Relaxed structures: Al6N5P

Biaxial strain was applied to Al6N5P in the (0001) plane. Positive strain is tensile. Indices refer to the conventional cell of the ordered crystal (P31m). The atoms and the rest of the lattice relaxed, so that the only stress is the imposed one.

Al6N5P (P31m), relaxed in r2SCAN (VASP):
{"group": "P31m", "cell": {"a": 5.596, "c": 5.16}, "sites": [["Al", "1a", 0, 0, 0.0772], ["Al", "2b", "1/3", "2/3", 0.9891], ["Al", "3c", 0, 0.6152, 0.4846], ["N", "2b", "1/3", "2/3", 0.6178], ["N", "3c", 0, 0.6474, 0.1184], ["P", "1a", 0, 0, 0.62]]}

Al6N5P (P31m), relaxed in LAK (VASP):
{"group": "P31m", "cell": {"a": 5.616, "c": 5.175}, "sites": [["Al", "1a", 0, 0, 0.0766], ["Al", "2b", "1/3", "2/3", 0.9893], ["Al", "3c", 0, 0.6163, 0.4847], ["N", "2b", "1/3", "2/3", 0.6175], ["N", "3c", 0, 0.6474, 0.1186], ["P", "1a", 0, 0, 0.6199]]}

Al6N5P (P31m), -2.4% biaxial strain in the (0001) plane, relaxed in r2SCAN (VASP):
{"group": "P31m", "cell": {"a": 5.462, "c": 5.226}, "sites": [["Al", "1a", 0, 0, 0.0734], ["Al", "2b", "1/3", "2/3", 0.986], ["Al", "3c", 0, 0.6152, 0.4816], ["N", "2b", "1/3", "2/3", 0.621], ["N", "3c", 0, 0.6482, 0.1209], ["P", "1a", 0, 0, 0.6252]]}

Al6N5P (P31m), -2.4% biaxial strain in the (0001) plane, relaxed in PBEsol (VASP):
{"group": "P31m", "cell": {"a": 5.47, "c": 5.24}, "sites": [["Al", "1a", 0, 0, 0.0756], ["Al", "2b", "1/3", "2/3", 0.9853], ["Al", "3c", 0, 0.614, 0.481], ["N", "2b", "1/3", "2/3", 0.6216], ["N", "3c", 0, 0.6481, 0.1205], ["P", "1a", 0, 0, 0.6259]]}

Al6N5P (P31m), -2.4% biaxial strain in the (0001) plane, relaxed in LAK (VASP):
{"group": "P31m", "cell": {"a": 5.481, "c": 5.237}, "sites": [["Al", "1a", 0, 0, 0.0724], ["Al", "2b", "1/3", "2/3", 0.9865], ["Al", "3c", 0, 0.6161, 0.4819], ["N", "2b", "1/3", "2/3", 0.6206], ["N", "3c", 0, 0.6483, 0.1209], ["P", "1a", 0, 0, 0.6248]]}

Al6N5P (P31m), -1.2% biaxial strain in the (0001) plane, relaxed in r2SCAN (VASP):
{"group": "P31m", "cell": {"a": 5.529, "c": 5.194}, "sites": [["Al", "1a", 0, 0, 0.0751], ["Al", "2b", "1/3", "2/3", 0.9876], ["Al", "3c", 0, 0.6152, 0.4832], ["N", "2b", "1/3", "2/3", 0.6194], ["N", "3c", 0, 0.6479, 0.1196], ["P", "1a", 0, 0, 0.6225]]}

Al6N5P (P31m), -1.2% biaxial strain in the (0001) plane, relaxed in PBEsol (VASP):
{"group": "P31m", "cell": {"a": 5.537, "c": 5.205}, "sites": [["Al", "1a", 0, 0, 0.0776], ["Al", "2b", "1/3", "2/3", 0.9871], ["Al", "3c", 0, 0.6141, 0.4826], ["N", "2b", "1/3", "2/3", 0.6199], ["N", "3c", 0, 0.6479, 0.1191], ["P", "1a", 0, 0, 0.6233]]}

Al6N5P (P31m), -1.2% biaxial strain in the (0001) plane, relaxed in LAK (VASP):
{"group": "P31m", "cell": {"a": 5.548, "c": 5.206}, "sites": [["Al", "1a", 0, 0, 0.0744], ["Al", "2b", "1/3", "2/3", 0.9879], ["Al", "3c", 0, 0.6162, 0.4834], ["N", "2b", "1/3", "2/3", 0.619], ["N", "3c", 0, 0.6479, 0.1198], ["P", "1a", 0, 0, 0.6223]]}

Al6N5P (P31m), +1.2% biaxial strain in the (0001) plane, relaxed in r2SCAN (VASP):
{"group": "P31m", "cell": {"a": 5.663, "c": 5.126}, "sites": [["Al", "1a", 0, 0, 0.0793], ["Al", "2b", "1/3", "2/3", 0.9905], ["Al", "3c", 0, 0.6152, 0.486], ["N", "2b", "1/3", "2/3", 0.6163], ["N", "3c", 0, 0.6467, 0.1171], ["P", "1a", 0, 0, 0.6174]]}

Al6N5P (P31m), +1.2% biaxial strain in the (0001) plane, relaxed in PBEsol (VASP):
{"group": "P31m", "cell": {"a": 5.672, "c": 5.134}, "sites": [["Al", "1a", 0, 0, 0.0814], ["Al", "2b", "1/3", "2/3", 0.9904], ["Al", "3c", 0, 0.6142, 0.4858], ["N", "2b", "1/3", "2/3", 0.6166], ["N", "3c", 0, 0.647, 0.1164], ["P", "1a", 0, 0, 0.618]]}

Al6N5P (P31m), +1.2% biaxial strain in the (0001) plane, relaxed in LAK (VASP):
{"group": "P31m", "cell": {"a": 5.683, "c": 5.143}, "sites": [["Al", "1a", 0, 0, 0.0789], ["Al", "2b", "1/3", "2/3", 0.9906], ["Al", "3c", 0, 0.6163, 0.4861], ["N", "2b", "1/3", "2/3", 0.616], ["N", "3c", 0, 0.6466, 0.1174], ["P", "1a", 0, 0, 0.6174]]}

Al6N5P (P31m), +2.4% biaxial strain in the (0001) plane, relaxed in r2SCAN (VASP):
{"group": "P31m", "cell": {"a": 5.731, "c": 5.092}, "sites": [["Al", "1a", 0, 0, 0.0814], ["Al", "2b", "1/3", "2/3", 0.992], ["Al", "3c", 0, 0.6151, 0.4875], ["N", "2b", "1/3", "2/3", 0.6148], ["N", "3c", 0, 0.6459, 0.1159], ["P", "1a", 0, 0, 0.6149]]}

Al6N5P (P31m), +2.4% biaxial strain in the (0001) plane, relaxed in PBEsol (VASP):
{"group": "P31m", "cell": {"a": 5.739, "c": 5.097}, "sites": [["Al", "1a", 0, 0, 0.0832], ["Al", "2b", "1/3", "2/3", 0.9921], ["Al", "3c", 0, 0.6141, 0.4874], ["N", "2b", "1/3", "2/3", 0.615], ["N", "3c", 0, 0.6462, 0.1151], ["P", "1a", 0, 0, 0.6153]]}

Al6N5P (P31m), +2.4% biaxial strain in the (0001) plane, relaxed in LAK (VASP):
{"group": "P31m", "cell": {"a": 5.751, "c": 5.11}, "sites": [["Al", "1a", 0, 0, 0.0811], ["Al", "2b", "1/3", "2/3", 0.9919], ["Al", "3c", 0, 0.6163, 0.4874], ["N", "2b", "1/3", "2/3", 0.6146], ["N", "3c", 0, 0.6457, 0.1163], ["P", "1a", 0, 0, 0.615]]}

Al6N5P (P31m), +2.4% biaxial strain in the (0001) plane, other dimensions held, relaxed in r2SCAN (VASP):
{"group": "P31m", "cell": {"a": 5.731, "c": 5.16}, "sites": [["Al", "1a", 0, 0, 0.0781], ["Al", "2b", "1/3", "2/3", 0.991], ["Al", "3c", 0, 0.6154, 0.4865], ["N", "2b", "1/3", "2/3", 0.6158], ["N", "3c", 0, 0.6463, 0.1175], ["P", "1a", 0, 0, 0.6163]]}

Al6N5P (P31m), +2.4% biaxial strain in the (0001) plane, other dimensions held, relaxed in PBEsol (VASP):
{"group": "P31m", "cell": {"a": 5.739, "c": 5.17}, "sites": [["Al", "1a", 0, 0, 0.08], ["Al", "2b", "1/3", "2/3", 0.9909], ["Al", "3c", 0, 0.6144, 0.4862], ["N", "2b", "1/3", "2/3", 0.6161], ["N", "3c", 0, 0.6465, 0.1169], ["P", "1a", 0, 0, 0.6167]]}

Al6N5P (P31m), +2.4% biaxial strain in the (0001) plane, other dimensions held, relaxed in LAK (VASP):
{"group": "P31m", "cell": {"a": 5.751, "c": 5.175}, "sites": [["Al", "1a", 0, 0, 0.0776], ["Al", "2b", "1/3", "2/3", 0.9911], ["Al", "3c", 0, 0.6166, 0.4865], ["N", "2b", "1/3", "2/3", 0.6155], ["N", "3c", 0, 0.6462, 0.1178], ["P", "1a", 0, 0, 0.6164]]}
